Relaxed structures from a DFT study of As on O's site in Ga2O3 (R-3c)

They can include metastable forms and reference structures, such as a clean host or a free molecule. Learned potentials proposed many of the starting structures, and made any amorphous part.

A periodic cell (AsGa32O47, charge +3), relaxed in r2SCAN:
80
Lattice="-4.9855 -8.6352 0 -9.971 0 0 -4.9855 -2.8784 -8.9624" pbc="T T T"
Ga -14.897 -8.627 -8.669
Ga -9.94 -8.541 -8.721
Ga -12.386 -4.358 -8.719
Ga -7.494 -4.316 -8.707
O -8.861 -9.941 -7.996
O -14.149 -4.546 -8
O -11.647 -8.757 -7.877
O -16.636 -8.665 -7.897
O -14.149 -7.07 -7.856
O -6.483 -5.734 -7.917
Ga -4.89 -2.845 -7.881
O -6.73 -2.729 -7.933
O -13.947 -10.078 -7.846
O -9.192 -7.05 -7.798
O -11.458 -5.746 -7.795
O -9.174 -4.434 -7.796
O -11.724 -2.76 -7.817
Ga -12.426 -7.215 -7.018
Ga -7.447 -7.123 -7.027
Ga -9.948 -2.871 -7.014
Ga -17.308 -9.906 -6.611
Ga -12.442 -10.085 -6.471
Ga -14.924 -5.811 -6.507
Ga -9.958 -5.752 -6.306
O -15.709 -10.207 -5.638
O -8.238 -8.58 -5.609
O -13.174 -8.502 -5.624
O -15.929 -7.196 -5.632
O -10.933 -7.213 -5.575
O -8.191 -5.889 -5.588
O -13.213 -5.833 -5.616
O -5.729 -4.328 -5.553
O -10.745 -4.173 -5.576
O -8.415 -2.882 -5.609
As -4.629 -2.892 -5.618
O -10.797 -10.161 -5.451
Ga -14.928 -8.635 -4.846
Ga -9.942 -8.627 -4.704
Ga -12.426 -4.392 -4.652
Ga -7.443 -4.295 -4.732
Ga -12.422 -7.233 -4.201
Ga -7.444 -7.175 -4.205
Ga -9.96 -2.895 -4.211
O -6.456 -8.606 -3.409
O -14.158 -7.363 -3.406
O -9.175 -7.324 -3.368
O -11.675 -5.663 -3.351
O -8.965 -4.316 -3.383
O -11.726 -3.004 -3.39
O -9.224 -1.316 -3.411
O -11.463 -8.628 -3.29
O -6.701 -5.633 -3.315
O -3.965 -4.393 -3.289
O -6.703 -3.002 -3.318
O -4.175 -1.275 -3.286
Ga -4.932 -2.894 -2.781
Ga -4.957 -5.858 -2.57
Ga -9.93 -5.755 -2.566
Ga -7.524 -1.427 -2.584
Ga -2.406 -1.379 -2.572
Ga -14.938 -8.645 -2.053
Ga -9.93 -8.591 -1.912
Ga -12.406 -4.341 -1.9
Ga -7.484 -4.339 -1.941
O -13.431 -5.745 -1.165
O -10.678 -4.45 -1.164
O -5.683 -4.332 -1.177
O -3.348 -2.776 -1.202
O -8.193 -2.747 -1.173
O -5.866 -1.503 -1.156
O -10.935 -1.436 -1.161
O -13.225 -8.777 -1.113
O -8.194 -8.768 -1.126
O -10.683 -7.057 -1.106
O -5.688 -7.09 -1.117
O -8.443 -5.756 -1.122
Ga -12.428 -7.165 -0.432
Ga -9.93 -2.903 -0.383
Ga -7.466 -7.181 -0.335
Ga -4.959 -2.858 -0.07

A periodic cell (AsGa32O47, charge +5), relaxed in r2SCAN:
80
Lattice="-4.9855 -8.6352 0 -9.971 0 0 -4.9855 -2.8784 -8.9624" pbc="T T T"
Ga -14.902 -8.618 -8.668
Ga -7.518 -4.299 -8.652
Ga -9.913 -8.577 -8.638
Ga -12.421 -4.349 -8.607
Ga -4.976 -2.854 -8.626
O -13.953 -10.074 -7.859
O -16.675 -8.69 -7.92
O -11.658 -8.747 -7.898
O -14.158 -7.015 -7.864
O -6.464 -5.715 -7.914
O -11.696 -2.733 -7.852
O -6.71 -2.739 -7.891
O -8.978 -10.072 -7.821
O -9.186 -7.051 -7.784
O -11.456 -5.745 -7.775
O -9.191 -4.442 -7.781
O -14.133 -4.294 -7.709
Ga -12.422 -7.218 -7.012
Ga -7.435 -7.118 -7.021
Ga -9.951 -2.867 -7.009
Ga -17.324 -9.909 -6.602
Ga -12.454 -10.106 -6.503
Ga -14.905 -5.782 -6.489
Ga -9.94 -5.76 -6.279
O -13.162 -8.516 -5.65
O -15.916 -7.178 -5.658
As -4.641 -2.909 -5.705
O -15.72 -10.214 -5.649
O -10.726 -10.216 -5.596
O -8.219 -8.549 -5.621
O -10.925 -7.228 -5.56
O -8.175 -5.873 -5.569
O -13.201 -5.848 -5.594
O -10.74 -4.178 -5.563
O -5.754 -4.22 -5.623
O -8.427 -2.879 -5.605
Ga -14.921 -8.634 -4.934
Ga -9.918 -8.641 -4.724
Ga -7.473 -4.283 -4.7
Ga -12.346 -4.472 -4.611
Ga -12.412 -7.268 -4.195
Ga -7.441 -7.171 -4.203
Ga -9.953 -2.885 -4.202
O -6.469 -8.641 -3.439
O -9.171 -7.356 -3.358
O -14.168 -7.326 -3.436
O -3.975 -4.317 -3.378
O -11.697 -3.003 -3.358
O -4.174 -1.37 -3.409
O -9.185 -1.31 -3.429
O -11.458 -8.676 -3.311
O -11.692 -5.693 -3.296
O -6.676 -5.638 -3.319
O -8.971 -4.307 -3.343
O -6.722 -3.01 -3.307
Ga -4.931 -5.804 -2.577
Ga -4.971 -2.886 -2.647
Ga -2.446 -1.392 -2.583
Ga -9.919 -5.776 -2.546
Ga -7.514 -1.446 -2.539
Ga -14.932 -8.632 -2.238
Ga -9.93 -8.594 -1.93
Ga -12.408 -4.349 -1.881
Ga -7.496 -4.318 -1.913
O -5.666 -4.325 -1.209
O -3.341 -2.775 -1.207
O -5.851 -1.525 -1.197
O -8.186 -8.803 -1.149
O -10.673 -7.065 -1.116
O -13.464 -5.76 -1.121
O -8.44 -5.751 -1.121
O -10.688 -4.464 -1.142
O -8.204 -2.698 -1.07
O -13.314 -8.73 -1.039
O -5.67 -7.192 -1.049
O -10.813 -1.342 -1.04
Ga -12.389 -7.161 -0.377
Ga -7.498 -7.183 -0.326
Ga -9.957 -2.939 -0.343
Ga -4.967 -2.87 -0.033

A periodic cell (AsGa76O113, charge -1), relaxed in r2SCAN:
190
Lattice="7.4783 10.0743 4.4812 12.4638 -1.4392 -4.4812 -4.9855 11.5135 -4.4812" pbc="T T T"
O 8.436 11.589 -8.003
O 8.197 8.439 -7.942
O 5.715 10.202 -7.877
Ga 7.445 10.123 -7.165
Ga 7.464 7.209 -6.428
Ga 4.953 11.526 -6.42
Ga 10.173 11.783 -6.443
O 9.218 4.38 -5.587
O 6.495 5.738 -5.603
O 11.502 5.745 -5.612
O 9.205 6.919 -5.594
O 4.201 7.035 -5.596
O 6.622 8.677 -5.6
O 11.877 8.714 -5.581
O 1.736 8.759 -5.612
O 3.984 10.065 -5.604
As 9.077 10.076 -5.598
O 1.729 11.387 -5.605
O 11.875 11.439 -5.625
O 6.62 11.465 -5.603
O 4.2 13.101 -5.606
O 9.202 13.231 -5.61
O 6.492 14.399 -5.598
O 11.5 14.415 -5.595
O 9.214 15.765 -5.617
Ga 7.469 4.3 -4.778
Ga 12.487 4.331 -4.783
Ga 10.177 8.368 -4.762
Ga 0.003 8.646 -4.789
Ga 4.959 8.605 -4.781
Ga 7.463 12.935 -4.773
Ga 2.485 12.951 -4.771
Ga 9.977 17.292 -4.771
Ga 12.515 13.001 -4.748
Ga 12.437 1.483 -4.228
Ga 4.996 5.749 -4.192
Ga 9.943 5.655 -4.184
Ga -2.485 10.088 -4.181
Ga 2.508 10.078 -4.2
Ga 12.495 10.093 -4.176
Ga 4.985 14.392 -4.188
Ga 9.961 14.407 -4.181
Ga 12.467 18.686 -4.199
Ga 7.445 10.024 -4.029
O -1.64 11.661 -3.475
O 8.453 -0.007 -3.356
O 10.704 1.322 -3.401
O 8.229 2.99 -3.354
O 13.214 3.046 -3.383
O 5.962 4.305 -3.363
O 10.957 4.292 -3.356
O 3.258 5.621 -3.365
O 13.226 5.645 -3.368
O 0.778 7.322 -3.369
O -1.504 8.641 -3.353
O 3.479 8.631 -3.37
O 0.783 9.935 -3.381
O 3.258 11.647 -3.367
O 10.954 12.947 -3.374
O 0.997 12.962 -3.373
O 3.252 14.269 -3.357
O 8.23 14.29 -3.361
O 13.235 14.261 -3.354
O -1.72 14.355 -3.374
O 15.717 15.936 -3.357
O 5.743 15.962 -3.357
O 10.726 15.961 -3.365
O 13.427 17.24 -3.384
O 8.459 17.278 -3.357
O 10.731 18.577 -3.365
O 8.223 5.584 -3.343
O 10.743 7.237 -3.347
O 5.724 7.298 -3.322
O 13.466 8.635 -3.349
O 5.715 9.941 -3.323
O 8.193 11.711 -3.26
O 13.244 11.655 -3.343
O 5.948 12.978 -3.336
O 8.433 8.556 -3.198
O 10.825 9.93 -3.246
Ga 4.982 2.874 -2.544
Ga 9.969 2.862 -2.526
Ga 14.934 2.985 -2.538
Ga 7.454 7.142 -2.491
Ga -2.492 7.182 -2.542
Ga 2.52 7.187 -2.54
Ga 12.484 7.198 -2.513
Ga 0.031 11.5 -2.548
Ga 4.984 11.536 -2.52
Ga 9.975 11.503 -2.544
Ga 14.968 11.512 -2.523
Ga 2.502 15.832 -2.527
Ga 7.48 15.836 -2.536
Ga 12.46 15.827 -2.531
Ga 9.964 20.142 -2.537
Ga 2.509 4.324 -1.956
Ga 0.056 8.595 -1.979
Ga 17.459 12.926 -1.952
Ga 9.963 17.263 -1.951
Ga 4.979 0.007 -1.942
Ga 7.485 4.296 -1.945
Ga 12.452 4.321 -1.942
Ga 4.991 8.635 -1.931
Ga 9.941 8.636 -1.921
Ga 14.959 8.641 -1.948
Ga 12.464 12.939 -1.938
Ga 2.502 12.966 -1.946
Ga 7.487 12.966 -1.922
Ga 0.018 17.279 -1.942
Ga 4.997 17.266 -1.944
O 1.527 2.901 -1.171
O 4.221 1.595 -1.134
O 6.496 2.876 -1.122
O -0.742 4.201 -1.134
O 4.242 4.203 -1.123
O 9.217 4.187 -1.115
O 1.754 5.893 -1.128
O 6.732 5.865 -1.105
O 11.715 5.882 -1.115
O 16.692 5.89 -1.127
O 4.016 7.194 -1.117
O 9.003 7.173 -1.067
O 13.979 7.209 -1.113
O 1.778 8.496 -1.131
O 6.699 8.494 -1.069
O 11.697 8.483 -1.106
O 16.685 8.501 -1.123
O 4.231 10.207 -1.116
O 9.213 10.216 -1.1
O 14.196 10.199 -1.112
O 1.561 11.519 -1.122
O 6.489 11.521 -1.097
O 11.488 11.522 -1.098
O 16.461 11.5 -1.126
O 4.231 12.829 -1.112
O 9.23 12.835 -1.101
O 14.199 12.812 -1.112
O 1.775 14.543 -1.113
O 6.726 14.529 -1.113
O 11.71 14.51 -1.129
O 4.025 15.832 -1.115
O 8.991 15.831 -1.121
O 1.749 17.138 -1.121
O 6.733 17.141 -1.114
O 4.25 18.827 -1.139
O 6.504 20.139 -1.142
Ga 2.466 1.439 -0.322
Ga 9.981 5.748 -0.28
Ga 4.994 5.761 -0.289
Ga 2.503 10.076 -0.295
Ga 7.473 10.072 -0.29
Ga 12.456 10.066 -0.298
Ga 17.448 10.069 -0.308
Ga 4.993 14.393 -0.293
Ga 9.977 14.396 -0.297
Ga 2.508 18.7 -0.317
Ga 5.006 2.891 0.275
Ga 2.498 7.218 0.285
Ga 7.492 7.193 0.315
Ga 12.462 7.198 0.303
Ga 4.989 11.515 0.299
Ga 9.974 11.519 0.291
Ga 14.951 11.502 0.302
Ga 2.518 15.829 0.303
Ga 7.482 15.834 0.29
O 5.75 4.45 1.122
O 8.462 5.748 1.136
O 3.486 5.792 1.115
O 5.751 7.06 1.131
O 10.737 7.059 1.129
O 3.26 8.771 1.119
O 8.237 8.767 1.126
O 13.22 8.766 1.119
O 5.966 10.076 1.12
O 10.953 10.073 1.121
O 3.258 11.387 1.128
O 8.238 11.383 1.115
O 13.219 11.378 1.125
O 5.75 13.089 1.116
O 10.734 13.088 1.115
O 3.485 14.383 1.123
O 8.462 14.405 1.109
O 5.75 15.701 1.123
Ga 4.993 8.639 1.942
Ga 9.973 8.628 1.947
Ga 7.497 12.954 1.928
Ga 7.475 10.078 2.527
O 6.49 8.63 3.34
O 9.215 9.934 3.338
O 6.697 11.651 3.311

A periodic cell (AsGa76O113, charge +1), relaxed in r2SCAN:
190
Lattice="7.4783 10.0743 4.4812 12.4638 -1.4392 -4.4812 -4.9855 11.5135 -4.4812" pbc="T T T"
O 8.347 11.582 -8.089
O 8.184 8.428 -7.955
O 5.686 10.2 -7.884
Ga 7.415 10.147 -7.226
Ga 7.495 7.207 -6.438
Ga 4.974 11.518 -6.435
As 9.453 10.024 -6.178
Ga 10.336 12.05 -6.152
O 9.224 4.411 -5.597
O 6.507 5.762 -5.603
O 11.501 5.752 -5.607
O 9.229 6.982 -5.59
O 4.227 7.052 -5.611
O 1.748 8.763 -5.614
O 6.735 8.771 -5.586
O 4.011 10.069 -5.616
O 1.732 11.379 -5.604
O 6.734 11.368 -5.616
O 11.985 11.46 -5.569
O 4.23 13.077 -5.597
O 9.158 13.31 -5.584
O 6.493 14.391 -5.607
O 11.5 14.371 -5.609
O 9.219 15.775 -5.632
O 11.905 8.707 -5.53
Ga 7.482 4.318 -4.778
Ga 12.489 4.341 -4.793
Ga 0.021 8.627 -4.787
Ga 4.972 8.611 -4.799
Ga 2.49 12.94 -4.778
Ga 7.449 12.942 -4.781
Ga 9.977 17.298 -4.786
Ga 10.146 8.454 -4.674
Ga 12.602 13.04 -4.692
Ga 12.397 1.511 -4.267
Ga -2.517 9.953 -4.295
Ga 9.961 5.686 -4.191
Ga 5.004 5.754 -4.191
Ga 2.512 10.071 -4.204
Ga 4.986 14.388 -4.192
Ga 9.97 14.435 -4.162
Ga 12.449 18.683 -4.221
Ga 7.365 10.025 -4.14
Ga 12.553 10.09 -4.132
O 8.298 11.57 -3.495
O 8.449 0.002 -3.361
O 10.702 1.31 -3.376
O 13.2 3.048 -3.396
O 5.966 4.315 -3.359
O 10.957 4.301 -3.358
O 3.266 5.619 -3.38
O 8.235 5.614 -3.359
O 13.236 5.642 -3.378
O 0.781 7.318 -3.375
O 5.755 7.327 -3.372
O -1.498 8.601 -3.372
O 3.484 8.626 -3.381
O 8.483 8.647 -3.388
O 0.779 9.93 -3.378
O 5.69 9.944 -3.351
O 3.253 11.643 -3.371
O 0.967 12.927 -3.36
O 5.983 12.939 -3.37
O 10.96 12.943 -3.402
O 3.249 14.255 -3.37
O 5.751 15.954 -3.375
O 10.743 15.97 -3.37
O 15.73 15.95 -3.361
O 8.465 17.265 -3.367
O 13.432 17.267 -3.366
O 10.724 18.579 -3.373
O 8.227 3.005 -3.348
O 10.746 7.257 -3.319
O 13.492 8.63 -3.33
O 10.814 9.926 -3.321
O 13.271 11.664 -3.308
O -1.751 14.306 -3.34
O 8.233 14.25 -3.349
O 13.273 14.277 -3.337
O -1.818 11.405 -3.201
Ga 14.909 3.028 -2.586
Ga 2.522 7.187 -2.558
Ga 9.997 11.495 -2.55
Ga 4.98 2.885 -2.532
Ga 9.964 2.872 -2.534
Ga -2.48 7.178 -2.533
Ga 7.494 7.193 -2.549
Ga 12.502 7.19 -2.513
Ga 0.088 11.459 -2.475
Ga 4.975 11.524 -2.524
Ga 14.997 11.516 -2.507
Ga 2.507 15.833 -2.546
Ga 7.485 15.83 -2.541
Ga 12.476 15.837 -2.529
Ga 9.965 20.15 -2.548
Ga 2.505 4.331 -1.986
Ga 12.445 4.328 -1.951
Ga 0.054 8.592 -1.967
Ga 17.46 12.945 -1.968
Ga 7.487 12.968 -1.953
Ga 0.012 17.261 -1.962
Ga 5.007 17.254 -1.975
Ga 9.973 17.27 -1.96
Ga 4.971 0.003 -1.928
Ga 7.475 4.306 -1.948
Ga 4.992 8.624 -1.949
Ga 9.989 8.642 -1.91
Ga 14.965 8.646 -1.943
Ga 12.483 12.94 -1.912
Ga 2.519 12.965 -1.947
O 1.511 2.922 -1.198
O 6.531 11.511 -1.159
O 9.228 12.81 -1.164
O 4.216 18.807 -1.181
O 6.482 2.861 -1.119
O -0.749 4.214 -1.15
O 4.228 4.172 -1.123
O 9.213 4.181 -1.123
O 1.756 5.893 -1.142
O 6.733 5.88 -1.131
O 11.713 5.886 -1.12
O 16.699 5.875 -1.137
O 4.03 7.181 -1.14
O 8.998 7.196 -1.135
O 13.981 7.213 -1.113
O 1.791 8.498 -1.139
O 6.739 8.501 -1.148
O 11.72 8.498 -1.109
O 16.689 8.493 -1.135
O 4.258 10.202 -1.122
O 9.223 10.207 -1.138
O 14.209 10.208 -1.097
O 1.596 11.513 -1.104
O 11.492 11.509 -1.115
O 16.47 11.523 -1.121
O 4.256 12.823 -1.132
O 14.209 12.824 -1.092
O 1.814 14.547 -1.116
O 6.732 14.527 -1.134
O 11.716 14.514 -1.139
O 4.036 15.834 -1.132
O 9.005 15.83 -1.139
O 1.74 17.128 -1.131
O 6.739 17.14 -1.136
O 6.497 20.132 -1.124
O 4.17 1.533 -1.043
Ga 2.384 1.474 -0.308
Ga 5.004 5.744 -0.314
Ga 9.973 5.75 -0.31
Ga 2.535 10.064 -0.291
Ga 7.485 10.069 -0.311
Ga 12.474 10.069 -0.282
Ga 17.43 10.071 -0.327
Ga 5.007 14.391 -0.306
Ga 9.977 14.388 -0.323
Ga 2.468 18.691 -0.331
Ga 4.987 2.862 0.288
Ga 2.506 7.222 0.261
Ga 7.484 7.189 0.279
Ga 12.47 7.193 0.303
Ga 5 11.513 0.292
Ga 9.982 11.512 0.283
Ga 14.946 11.515 0.316
Ga 2.56 15.841 0.297
Ga 7.488 15.834 0.278
O 5.745 4.433 1.113
O 8.465 5.747 1.098
O 3.496 5.79 1.092
O 5.755 7.055 1.107
O 10.731 7.06 1.103
O 3.269 8.764 1.108
O 8.237 8.762 1.094
O 13.212 8.764 1.13
O 5.978 10.063 1.083
O 10.955 10.075 1.118
O 3.276 11.389 1.132
O 8.249 11.377 1.093
O 13.204 11.384 1.15
O 5.759 13.089 1.087
O 10.741 13.078 1.098
O 3.5 14.386 1.118
O 8.471 14.392 1.073
O 5.759 15.698 1.111
Ga 4.999 8.631 1.923
Ga 9.969 8.632 1.9
Ga 7.495 12.952 1.897
Ga 7.473 10.081 2.512
O 6.487 8.635 3.328
O 9.221 9.923 3.341
O 6.665 11.656 3.266

A periodic cell (AsGa76O113, charge +3), relaxed in r2SCAN:
190
Lattice="7.4783 10.0743 4.4812 12.4638 -1.4392 -4.4812 -4.9855 11.5135 -4.4812" pbc="T T T"
O 8.286 8.409 -7.961
O 8.528 11.656 -7.974
Ga 7.558 10.092 -7.924
O 5.721 10.193 -7.914
Ga 10.087 11.688 -6.6
Ga 7.466 7.129 -6.499
Ga 4.949 11.513 -6.475
O 9.211 4.466 -5.603
O 6.501 5.746 -5.605
O 11.463 5.78 -5.596
O 4.238 7.068 -5.599
O 9.183 7.138 -5.604
O 6.633 8.656 -5.64
O 1.753 8.77 -5.603
O 11.676 8.761 -5.593
O 4.033 10.073 -5.6
O 1.746 11.38 -5.607
O 11.677 11.397 -5.612
O 9.181 13.007 -5.6
O 4.232 13.069 -5.599
O 6.497 14.389 -5.594
O 11.465 14.381 -5.617
O 9.212 15.678 -5.605
As 7.751 10.071 -5.545
O 6.63 11.485 -5.542
Ga 7.47 4.306 -4.772
Ga 12.475 4.357 -4.788
Ga 0.025 8.625 -4.789
Ga 2.498 12.944 -4.773
Ga 12.466 12.96 -4.767
Ga 9.965 17.257 -4.779
Ga 4.947 8.628 -4.723
Ga 7.465 13.012 -4.696
Ga 10.085 8.465 -4.607
Ga 12.43 1.547 -4.24
Ga 9.969 5.681 -4.174
Ga 4.995 5.763 -4.191
Ga -2.414 10.044 -4.23
Ga 2.48 10.085 -4.192
Ga 12.456 10.08 -4.187
Ga 4.977 14.384 -4.177
Ga 9.986 14.399 -4.185
Ga 12.431 18.662 -4.214
O 8.46 -0.018 -3.374
O 10.726 1.298 -3.381
O 8.237 2.989 -3.359
O 13.231 3.037 -3.37
O 5.979 4.324 -3.36
O 10.962 4.282 -3.361
O 3.257 5.648 -3.364
O 8.245 5.589 -3.356
O 13.227 5.624 -3.365
O 0.759 7.337 -3.365
O -1.498 8.623 -3.366
O 13.422 8.637 -3.357
O 3.47 8.658 -3.35
O 10.67 9.936 -3.419
O 0.738 9.957 -3.367
O 3.228 11.645 -3.353
O 13.201 11.64 -3.358
O 0.96 12.956 -3.363
O 10.966 12.969 -3.362
O 3.241 14.248 -3.356
O 8.255 14.278 -3.353
O 13.227 14.259 -3.363
O -1.718 14.351 -3.428
O 5.751 15.949 -3.353
O 15.73 15.941 -3.369
O 10.738 15.965 -3.372
O 13.455 17.247 -3.397
O 8.475 17.27 -3.365
O 10.725 18.577 -3.365
O 10.746 7.238 -3.299
O 5.735 7.329 -3.337
O 5.711 9.962 -3.285
O -1.792 11.654 -3.306
O 5.97 12.976 -3.316
O 8.525 8.483 -3.236
O 8.282 11.739 -3.24
Ga 7.549 10.051 -3.108
Ga 14.958 2.954 -2.554
Ga 4.997 2.892 -2.547
Ga 9.971 2.855 -2.523
Ga 7.443 7.081 -2.493
Ga -2.478 7.189 -2.546
Ga 2.487 7.211 -2.539
Ga 12.502 7.173 -2.511
Ga -0.004 11.517 -2.535
Ga 10.05 11.547 -2.5
Ga 14.944 11.512 -2.533
Ga 4.937 11.567 -2.508
Ga 2.499 15.818 -2.53
Ga 7.493 15.848 -2.535
Ga 12.462 15.826 -2.538
Ga 9.968 20.138 -2.537
Ga 5.003 0.005 -1.958
Ga 2.514 4.361 -1.966
Ga 0.004 8.643 -1.964
Ga 17.441 12.961 -1.956
Ga 0.005 17.262 -1.954
Ga 9.987 17.268 -1.95
Ga 7.492 4.279 -1.939
Ga 12.451 4.31 -1.949
Ga 4.95 8.645 -1.897
Ga 14.95 8.638 -1.947
Ga 2.469 12.956 -1.942
Ga 7.503 12.999 -1.868
Ga 12.482 12.971 -1.939
Ga 4.998 17.246 -1.947
Ga 9.977 8.559 -1.822
O 1.505 2.932 -1.191
O 6.742 8.561 -1.172
O 9.14 10.175 -1.2
O 4.258 18.833 -1.166
O 4.239 1.566 -1.131
O 6.5 2.864 -1.122
O -0.757 4.214 -1.139
O 4.246 4.201 -1.133
O 9.22 4.166 -1.112
O 1.74 5.911 -1.129
O 6.728 5.87 -1.105
O 11.723 5.875 -1.109
O 16.695 5.88 -1.134
O 4 7.204 -1.112
O 13.98 7.192 -1.118
O 1.729 8.523 -1.128
O 11.716 8.509 -1.115
O 16.69 8.493 -1.143
O 4.214 10.226 -1.093
O 14.201 10.202 -1.114
O 1.479 11.519 -1.118
O 6.534 11.487 -1.147
O 11.48 11.5 -1.126
O 16.465 11.523 -1.131
O 4.222 12.824 -1.108
O 9.247 12.831 -1.071
O 14.201 12.815 -1.118
O 1.73 14.516 -1.115
O 6.724 14.541 -1.104
O 11.716 14.527 -1.121
O 4.005 15.822 -1.111
O 8.998 15.842 -1.129
O 1.735 17.12 -1.133
O 6.734 17.144 -1.124
O 6.503 20.163 -1.121
O 8.983 7.143 -1.048
Ga 2.499 1.508 -0.425
Ga 2.513 18.665 -0.368
Ga 9.995 5.715 -0.273
Ga 4.982 5.763 -0.295
Ga 2.472 10.085 -0.286
Ga 12.476 10.071 -0.286
Ga 17.42 10.081 -0.344
Ga 4.986 14.397 -0.289
Ga 9.986 14.424 -0.291
Ga 7.468 10.075 -0.203
Ga 5.026 2.904 0.274
Ga 2.49 7.216 0.284
Ga 7.505 7.162 0.327
Ga 12.476 7.185 0.306
Ga 4.957 11.517 0.306
Ga 14.953 11.507 0.296
Ga 9.988 11.554 0.317
Ga 2.499 15.809 0.298
Ga 7.482 15.844 0.292
O 5.752 4.463 1.118
O 8.472 5.731 1.142
O 3.492 5.792 1.114
O 5.761 7.091 1.111
O 10.748 7.056 1.115
O 3.236 8.775 1.115
O 8.239 8.763 1.124
O 13.212 8.767 1.125
O 5.958 10.08 1.125
O 10.919 10.075 1.11
O 3.228 11.388 1.126
O 8.245 11.386 1.122
O 13.211 11.381 1.116
O 5.755 13.066 1.116
O 10.75 13.101 1.124
O 3.478 14.381 1.127
O 8.469 14.417 1.101
O 5.746 15.696 1.124
Ga 4.964 8.634 1.935
Ga 9.987 8.607 1.924
Ga 7.495 12.985 1.914
Ga 7.47 10.077 2.488
O 6.524 8.649 3.377
O 9.173 9.966 3.407
O 6.736 11.62 3.386
